Relaxed structures: Co

In pure Co, the spins of the Co atoms were started parallel, alternating in sign from one plane of Co to the next, or absent. The atoms, the lattice and the sizes of the moments relaxed in each state.

Co (P63/mmc), spins ferromagnetic, relaxed in PBEsol (VASP):
{"group": "P6_3/mmc", "cell": {"a": 2.453, "c": 7.946}, "sites": [["Co", "2a", 0, 0, 0], ["Co", "2c", "1/3", "2/3", 0.25]]}

Co (P63/mmc), spins alternating (11-20) planes, relaxed in PBEsol (VASP):
{"group": "P6_3/mmc", "cell": {"a": 2.408, "c": 7.844}, "sites": [["Co", "2a", 0, 0, 0], ["Co", "2c", "1/3", "2/3", 0.25]]}

Co (P63/mmc), no spin, relaxed in PBEsol (VASP):
{"group": "P6_3/mmc", "cell": {"a": 2.408, "c": 7.843}, "sites": [["Co", "2a", 0, 0, 0], ["Co", "2c", "1/3", "2/3", 0.25]]}
